Relaxed structures: HfMn2Ga5

In HfMn2Ga5, the spins of the Mn atoms were started parallel, alternating in sign from one plane of Mn to the next, or absent. Indices refer to the conventional cell of the ordered crystal (I4/mmm). On the tetragonal axes of the simpler crystal in which Ga and Hf aren't told apart, (100) is of the type {110}, (110) is of the type {100} and (101) is of the type {111}. The atoms, the lattice and the sizes of the moments relaxed in each state.

HfMn2Ga5 (I4/mmm), spins ferromagnetic, relaxed in PBEsol (GPAW):
{"group": "I4/mmm", "cell": {"a": 3.89, "c": 15.519}, "sites": [["Ga", "2b", 0, 0, 0.5], ["Ga", "8g", 0, 0.5, 0.1404], ["Hf", "2a", 0, 0, 0], ["Mn", "4e", 0, 0, 0.2435]]}

HfMn2Ga5 (I4/mmm), spins alternating (100) planes, relaxed in r2SCAN (VASP):
{"group": "I4/mmm", "cell": {"a": 3.934, "c": 16.146}, "sites": [["Ga", "2b", 0, 0, 0.5], ["Ga", "8g", 0, 0.5, 0.1361], ["Hf", "2a", 0, 0, 0], ["Mn", "4e", 0, 0, 0.2451]]}

HfMn2Ga5 (I4/mmm), spins alternating (100) planes, relaxed in PBEsol (GPAW):
{"group": "I4/mmm", "cell": {"a": 3.909, "c": 15.553}, "sites": [["Ga", "2b", 0, 0, 0.5], ["Ga", "8g", 0, 0.5, 0.1409], ["Hf", "2a", 0, 0, 0], ["Mn", "4e", 0, 0, 0.2436]]}

HfMn2Ga5 (started in I4/mmm), spins alternating (110) planes, relaxed in r2SCAN (VASP):
{"group": "Fmmm", "cell": {"a": 5.544, "b": 5.66, "c": 15.823}, "sites": [["Ga", "4b", 0, 0, 0.5], ["Ga", "16j", 0.25, 0.25, 0.1361], ["Hf", "4a", 0, 0, 0], ["Mn", "8i", 0, 0, 0.2408]]}

HfMn2Ga5 (started in I4/mmm), spins alternating (110) planes, relaxed in PBEsol (GPAW):
{"group": "Fmmm", "cell": {"a": 5.496, "b": 5.616, "c": 15.33}, "sites": [["Ga", "4b", 0, 0, 0.5], ["Ga", "16j", 0.25, 0.25, 0.1411], ["Hf", "4a", 0, 0, 0], ["Mn", "8i", 0, 0, 0.2417]]}

HfMn2Ga5 (I4/mmm), spins alternating (101) planes, relaxed in r2SCAN (VASP):
{"group": "I4/mmm", "cell": {"a": 3.954, "c": 15.999}, "sites": [["Ga", "2b", 0, 0, 0.5], ["Ga", "8g", 0, 0.5, 0.1361], ["Hf", "2a", 0, 0, 0], ["Mn", "4e", 0, 0, 0.2438]]}

HfMn2Ga5 (I4/mmm), spins alternating (101) planes, relaxed in PBEsol (GPAW):
{"group": "I4/mmm", "cell": {"a": 3.916, "c": 15.421}, "sites": [["Ga", "2b", 0, 0, 0.5], ["Ga", "8g", 0, 0.5, 0.1413], ["Hf", "2a", 0, 0, 0], ["Mn", "4e", 0, 0, 0.2431]]}

HfMn2Ga5 (I4/mmm), no spin, relaxed in r2SCAN (VASP):
{"group": "I4/mmm", "cell": {"a": 3.94, "c": 14.937}, "sites": [["Ga", "2b", 0, 0, 0.5], ["Ga", "8g", 0, 0.5, 0.1463], ["Hf", "2a", 0, 0, 0], ["Mn", "4e", 0, 0, 0.2423]]}

HfMn2Ga5 (I4/mmm), no spin, relaxed in PBEsol (GPAW):
{"group": "I4/mmm", "cell": {"a": 3.946, "c": 14.873}, "sites": [["Ga", "2b", 0, 0, 0.5], ["Ga", "8g", 0, 0.5, 0.1458], ["Hf", "2a", 0, 0, 0], ["Mn", "4e", 0, 0, 0.2422]]}
